Tetragonal WMo2Ga from first principles

WMo2Ga was derived from WMo2Al (P42/mmc) by replacing Al by Ga.

Method
Structure relaxed by r2SCAN in our DFT code. Relaxed separately: the hybrid HSE06 (our DFT code), the machine-learned potential PET-OMAD-S and vdW-DF2 (VASP).

Computing times, on virtual CPUs of a shared AMD EPYC server
Method | k-points | One run
r2SCAN (our DFT code) | 7×7×7 | 40 s on 1 CPU
vdW-DF2 (VASP) | 7×7×7 | not given
LAK (VASP) | 7×7×7 | not given
HSE06 (our DFT code) | 6×6×6 | 80 s on 4 CPUs
PET-OMAD-S | n/a | under 1 s on 1 CPU
PBEsol+DMFT (w2dynamics) | 8×8×8 | not given
One run is the wall time to compute the 8-atom cell from scratch, at fixed geometry with those k-points, plus any analysis of its bands, orbitals and charges, which differs between methods. DMFT's k-points and times are for primitive cells, which can have fewer atoms, and one run covers its bands and all the iterations of its loop.

HSE06 tends to make a metal's bands too wide and its moments too large, so a GGA is often nearer to measurement. vdW-DF2 is the second nonlocal van der Waals functional, made for molecules. The density of states is a broadened average over interpolated bands, and can be 20% or more from the value at the Fermi level itself. The k-mesh alone can make changes of about 3% in the density of states, so its trend here is hardly resolved.

Structure
The crystal is tetragonal, P42/mmc (No. 131), with a = 4.927 Å, c = 4.988 Å. Its sites are Ga 2c (0, 1/2, 0); Mo 4k (1/2, 0.250, 0); W 2e (0, 0, 1/4).

Properties
Property | r2SCAN | HSE06 | PET-OMAD-S | vdW-DF2
Formation energy (eV/atom) | −0.114 | −0.096 | −0.106 | 0.040
Volume per atom (Å³) | 15.13 | 15.01 | 14.92 | 16.39
Bulk modulus (GPa) | 255 | 264 | 240 | n/a
Density of states within 0.4 eV of E_F (states/eV per atom) | 0.40 | 0.36 | n/a | 0.49
Shear modulus (GPa) | 134 | 140 | 121 | n/a
Debye temperature from elasticity (K) | 444 | 453 | 421 | n/a

It has no band gap in r2SCAN, and the states at the Fermi level are mainly Mo d and W d. It has none in HSE06 either. Dynamical mean-field theory (PBEsol+DMFT in w2dynamics; U = 3.2 eV and J = 0.53 eV on Mo d) describes the paramagnet at 600 K. Such results depend on U and J. The paramagnet is a Fermi liquid. It has a mass enhancement of 1.1 and no large unscreened d moment.

Stability
At 0 K, PBEsol in our DFT code finds no imaginary vibration at the zone centre.